Magnetic moments of Eu5Al2Sb6 (Pbam)

The starting structure is that of Ca5Al2Sb6 (Pbam), with Ca replaced by Eu.

Method
VASP relaxed the atoms and the lattice in PBE+U, with PBE PAW potentials (Al, Sb, Eu), a 520 eV cutoff, Gaussian smearing of 0.1 eV, U = 6 eV on Eu f and 2×2×6 k-points along the computed cell's own vectors. The spins are collinear and spin–orbit coupling is left out, so no moment has an orbital part. An atom's moment is the part within a sphere round it, so the atoms' moments needn't add up to the cell's.

Computing times, on virtual CPUs of a shared server
Method | k-points | Work | Runs | Total CPU time
PBE+U (VASP) | 2×2×6 | 1 cell of 26 atoms, relaxed | 6 | 69 h
A total includes any relaxation, mostly from another method's geometry, and further runs for band edges, spin states, other properties or references, whose cells and meshes can differ.

The PBE+U formation energy is against the pure elements, each relaxed by the same method, and has no fitted corrections. In a test on known compounds, such values lay typically 0.05 eV per atom from measured enthalpies, and over 0.18 in one case of ten. It doesn't show whether the crystal is stable against other compounds.

Structure
The crystal is orthorhombic, Pbam (No. 55), with a = 12.631 Å, b = 14.563 Å, c = 4.581 Å. These and the sites are of the conventional cell, and the computed one has 26 atoms.

Element | Site | Position | Spin moment in PBE+U (μB)
Al | 4g | 0.1720, 0.2100, 0 | 0.00
Sb | 4g | 0.3421, 0.0948, 0 | −0.05
Sb | 4h | 0.1622, 0.3168, 1/2 | −0.03
Sb | 4g | 0.4832, 0.4010, 0 | −0.04
Eu | 4h | 0.4094, 0.2492, 1/2 | 6.73
Eu | 4h | 0.1708, 0.0172, 1/2 | 6.74
Eu | 2d | 0, 1/2, 1/2 | 6.74

Results
Property | Method and value
Net spin moment of the 26-atom cell | PBE+U gives 69.99 μB
Formation energy | PBE+U gives −0.807 eV/atom
Volume | PBE+U gives 32.41 Å³ per atom

In PBE+U the state given has parallel spins, and no gap or one of under 0.1 eV. Its spins started with sizes of 7 μB on Eu. The crystal was relaxed from a start with parallel spins. No other order was tried, so the true one is left open. The relaxation kept the symmetry of the atoms and their starting spins. Any distortions of under 0.02 Å were then averaged out.